Relaxed structures: Os4Pt5

In Os4Pt5, every Pt atom was replaced by Ni, Rh, Pd or Au. Each began in the structure of Os4Pt5, and the atoms and the lattice relaxed within its symmetry.

Os4Pt5 (I4/mmm), relaxed in r2SCAN (our DFT code):
{"group": "I4/mmm", "cell": {"a": 8.293, "c": 3.859}, "sites": [["Os", "8i", 0, 0.3469, 0], ["Pt", "2a", 0, 0, 0], ["Pt", "8h", 0.1703, 0.1703, 0.5]]}

Os4Pt5 (I4/mmm), relaxed in PBEsol (our DFT code):
{"group": "I4/mmm", "cell": {"a": 8.251, "c": 3.847}, "sites": [["Os", "8i", 0, 0.346, 0], ["Pt", "2a", 0, 0, 0], ["Pt", "8h", 0.1701, 0.1701, 0.5]]}

Os4Pt5 (I4/mmm), relaxed in TM (VASP):
{"group": "I4/mmm", "cell": {"a": 8.25, "c": 3.846}, "sites": [["Os", "8i", 0, 0.3458, 0], ["Pt", "2a", 0, 0, 0], ["Pt", "8h", 0.17, 0.17, 0.5]]}

Os4Pt5 (I4/mmm), relaxed in r2SCAN+rVV10 (our DFT code):
{"group": "I4/mmm", "cell": {"a": 8.265, "c": 3.848}, "sites": [["Os", "8i", 0, 0.3465, 0], ["Pt", "2a", 0, 0, 0], ["Pt", "8h", 0.1702, 0.1702, 0.5]]}

Os4Pt5 (I4/mmm), relaxed in HSE06 (our DFT code):
{"group": "I4/mmm", "cell": {"a": 8.264, "c": 3.836}, "sites": [["Os", "8i", 0, 0.3476, 0], ["Pt", "2a", 0, 0, 0], ["Pt", "8h", 0.1707, 0.1707, 0.5]]}

Os4Ni5 (I4/mmm), relaxed in PBEsol (our DFT code):
{"group": "I4/mmm", "cell": {"a": 7.676, "c": 3.69}, "sites": [["Ni", "2a", 0, 0, 0], ["Ni", "8h", 0.1668, 0.1668, 0.5], ["Os", "8i", 0, 0.3308, 0]]}

Os4Ni5 (I4/mmm), relaxed in r2SCAN+rVV10 (our DFT code):
{"group": "I4/mmm", "cell": {"a": 7.666, "c": 3.695}, "sites": [["Ni", "2a", 0, 0, 0], ["Ni", "8h", 0.1665, 0.1665, 0.5], ["Os", "8i", 0, 0.3305, 0]]}

Os4Ni5 (I4/mmm), relaxed in HSE06 (our DFT code):
{"group": "I4/mmm", "cell": {"a": 7.659, "c": 3.702}, "sites": [["Ni", "2a", 0, 0, 0], ["Ni", "8h", 0.1673, 0.1673, 0.5], ["Os", "8i", 0, 0.3314, 0]]}

Os4Rh5 (I4/mmm), relaxed in PBEsol (our DFT code):
{"group": "I4/mmm", "cell": {"a": 8.059, "c": 3.795}, "sites": [["Os", "8i", 0, 0.3392, 0], ["Rh", "2a", 0, 0, 0], ["Rh", "8h", 0.1685, 0.1685, 0.5]]}

Os4Rh5 (I4/mmm), relaxed in r2SCAN+rVV10 (our DFT code):
{"group": "I4/mmm", "cell": {"a": 8.07, "c": 3.8}, "sites": [["Os", "8i", 0, 0.3397, 0], ["Rh", "2a", 0, 0, 0], ["Rh", "8h", 0.1687, 0.1687, 0.5]]}

Os4Rh5 (I4/mmm), relaxed in HSE06 (our DFT code):
{"group": "I4/mmm", "cell": {"a": 8.048, "c": 3.791}, "sites": [["Os", "8i", 0, 0.3406, 0], ["Rh", "2a", 0, 0, 0], ["Rh", "8h", 0.1694, 0.1694, 0.5]]}

Os4Pd5 (I4/mmm), relaxed in PBEsol (our DFT code):
{"group": "I4/mmm", "cell": {"a": 8.211, "c": 3.813}, "sites": [["Os", "8i", 0, 0.3454, 0], ["Pd", "2a", 0, 0, 0], ["Pd", "8h", 0.1693, 0.1693, 0.5]]}

Os4Pd5 (I4/mmm), relaxed in r2SCAN+rVV10 (our DFT code):
{"group": "I4/mmm", "cell": {"a": 8.234, "c": 3.814}, "sites": [["Os", "8i", 0, 0.3461, 0], ["Pd", "2a", 0, 0, 0], ["Pd", "8h", 0.1693, 0.1693, 0.5]]}

Os4Pd5 (I4/mmm), relaxed in HSE06 (our DFT code):
{"group": "I4/mmm", "cell": {"a": 8.25, "c": 3.802}, "sites": [["Os", "8i", 0, 0.3476, 0], ["Pd", "2a", 0, 0, 0], ["Pd", "8h", 0.1697, 0.1697, 0.5]]}

Os4Au5 (I4/mmm), relaxed in PBEsol (our DFT code):
{"group": "I4/mmm", "cell": {"a": 8.52, "c": 3.885}, "sites": [["Au", "2a", 0, 0, 0], ["Au", "8h", 0.1694, 0.1694, 0.5], ["Os", "8i", 0, 0.3521, 0]]}

Os4Au5 (I4/mmm), relaxed in TM (VASP):
{"group": "I4/mmm", "cell": {"a": 8.527, "c": 3.885}, "sites": [["Au", "2a", 0, 0, 0], ["Au", "8h", 0.1693, 0.1693, 0.5], ["Os", "8i", 0, 0.352, 0]]}

Os4Au5 (I4/mmm), relaxed in r2SCAN+rVV10 (our DFT code):
{"group": "I4/mmm", "cell": {"a": 8.555, "c": 3.882}, "sites": [["Au", "2a", 0, 0, 0], ["Au", "8h", 0.1694, 0.1694, 0.5], ["Os", "8i", 0, 0.3529, 0]]}

Os4Au5 (I4/mmm), relaxed in HSE06 (our DFT code):
{"group": "I4/mmm", "cell": {"a": 8.611, "c": 3.856}, "sites": [["Au", "2a", 0, 0, 0], ["Au", "8h", 0.1696, 0.1696, 0.5], ["Os", "8i", 0, 0.3547, 0]]}

Os4Rh5 (I4/mmm), held on the lattice of Os4Pt5, relaxed in r2SCAN (our DFT code):
{"group": "I4/mmm", "cell": {"a": 8.293, "c": 3.859}, "sites": [["Os", "8i", 0, 0.3424, 0], ["Rh", "2a", 0, 0, 0], ["Rh", "8h", 0.1693, 0.1693, 0.5]]}

Os4Rh5 (I4/mmm), held on the lattice of Os4Pt5, relaxed in PBEsol (our DFT code):
{"group": "I4/mmm", "cell": {"a": 8.251, "c": 3.847}, "sites": [["Os", "8i", 0, 0.3413, 0], ["Rh", "2a", 0, 0, 0], ["Rh", "8h", 0.169, 0.169, 0.5]]}

Os4Rh5 (I4/mmm), held on the lattice of Os4Pt5, relaxed in r2SCAN+rVV10 (our DFT code):
{"group": "I4/mmm", "cell": {"a": 8.264, "c": 3.849}, "sites": [["Os", "8i", 0, 0.342, 0], ["Rh", "2a", 0, 0, 0], ["Rh", "8h", 0.1692, 0.1692, 0.5]]}

Os4Rh5 (I4/mmm), held on the lattice of Os4Pt5, relaxed in HSE06 (our DFT code):
{"group": "I4/mmm", "cell": {"a": 8.264, "c": 3.836}, "sites": [["Os", "8i", 0, 0.3433, 0], ["Rh", "2a", 0, 0, 0], ["Rh", "8h", 0.1699, 0.1699, 0.5]]}
